Relaxed structures: In2GaAlN4

Biaxial strain was applied to In2GaAlN4 in the (001) plane. Positive strain is tensile. Indices refer to the conventional cell of the ordered crystal (Pc). On the tetragonal axes of the simpler crystal in which Al and Ga aren't told apart, (001) is of the type {112}. The atoms and the rest of the lattice relaxed, so that the only stress is the imposed one.

In2GaAlN4 (Pc), relaxed in PBEsol (Quantum ESPRESSO):
{"group": "Pc", "cell": {"a": 5.718, "b": 6.685, "c": 5.717, "beta": 108.45}, "sites": [["Al", "2a", 0.9996, 0.3762, 0.4998], ["Ga", "2a", 0.5003, 0.1261, 0.5002], ["In", "2a", 0.5009, 0.377, 0.9998], ["In", "2a", 0.9991, 0.1269, 0.0001], ["N", "2a", 0.3492, 0.357, 0.6057], ["N", "2a", 0.3934, 0.1082, 0.1418], ["N", "2a", 0.8602, 0.1475, 0.6037], ["N", "2a", 0.8973, 0.3989, 0.1488]]}

In2GaAlN4 (Pc), -1.6% biaxial strain in the (001) plane, relaxed in PBEsol (Quantum ESPRESSO):
{"group": "Pc", "cell": {"a": 5.627, "b": 6.578, "c": 5.752, "beta": 107.97}, "sites": [["Al", "2a", 0.9991, 0.3763, 0.4993], ["Ga", "2a", 0.4995, 0.1258, 0.4984], ["In", "2a", 0.5006, 0.3771, 0.9963], ["In", "2a", 0.9983, 0.1273, 0.9969], ["N", "2a", 0.3497, 0.3571, 0.6074], ["N", "2a", 0.3941, 0.1086, 0.1441], ["N", "2a", 0.8605, 0.147, 0.6056], ["N", "2a", 0.8983, 0.3989, 0.152]]}

In2GaAlN4 (Pc), -0.8% biaxial strain in the (001) plane, relaxed in PBEsol (Quantum ESPRESSO):
{"group": "Pc", "cell": {"a": 5.672, "b": 6.631, "c": 5.734, "beta": 108.21}, "sites": [["Al", "2a", 0.9994, 0.3762, 0.4996], ["Ga", "2a", 0.4999, 0.126, 0.4994], ["In", "2a", 0.5007, 0.3771, 0.9981], ["In", "2a", 0.9987, 0.1271, 0.9985], ["N", "2a", 0.3494, 0.3571, 0.6065], ["N", "2a", 0.3937, 0.1084, 0.1429], ["N", "2a", 0.8603, 0.1473, 0.6046], ["N", "2a", 0.8978, 0.3989, 0.1503]]}

In2GaAlN4 (Pc), +0.8% biaxial strain in the (001) plane, relaxed in PBEsol (Quantum ESPRESSO):
{"group": "Pc", "cell": {"a": 5.764, "b": 6.738, "c": 5.7, "beta": 108.69}, "sites": [["Al", "2a", 0.9999, 0.3761, 0.5001], ["Ga", "2a", 0.5007, 0.1262, 0.501], ["In", "2a", 0.5011, 0.377, 0.0014], ["In", "2a", 0.9995, 0.1268, 0.0016], ["N", "2a", 0.349, 0.357, 0.6048], ["N", "2a", 0.393, 0.1081, 0.1407], ["N", "2a", 0.86, 0.1477, 0.6029], ["N", "2a", 0.8968, 0.3989, 0.1474]]}

In2GaAlN4 (Pc), +1.6% biaxial strain in the (001) plane, relaxed in PBEsol (Quantum ESPRESSO):
{"group": "Pc", "cell": {"a": 5.81, "b": 6.792, "c": 5.684, "beta": 108.92}, "sites": [["Al", "2a", 0.0001, 0.3761, 0.5005], ["Ga", "2a", 0.501, 0.1262, 0.5018], ["In", "2a", 0.5014, 0.377, 0.0029], ["In", "2a", 0, 0.1267, 0.003], ["N", "2a", 0.3488, 0.3569, 0.604], ["N", "2a", 0.3926, 0.108, 0.1397], ["N", "2a", 0.8599, 0.1478, 0.602], ["N", "2a", 0.8963, 0.3989, 0.1461]]}

In2GaAlN4 (Pc), +1.6% biaxial strain in the (001) plane, other dimensions held, relaxed in PBEsol (Quantum ESPRESSO):
{"group": "Pc", "cell": {"a": 5.81, "b": 6.792, "c": 5.726, "beta": 108.73}, "sites": [["Al", "2a", 0.9999, 0.3762, 0.5002], ["Ga", "2a", 0.5007, 0.1262, 0.5012], ["In", "2a", 0.5012, 0.3769, 0.0018], ["In", "2a", 0.9998, 0.1267, 0.0019], ["N", "2a", 0.349, 0.3571, 0.6047], ["N", "2a", 0.3928, 0.1081, 0.1405], ["N", "2a", 0.86, 0.1477, 0.6028], ["N", "2a", 0.8966, 0.3988, 0.147]]}
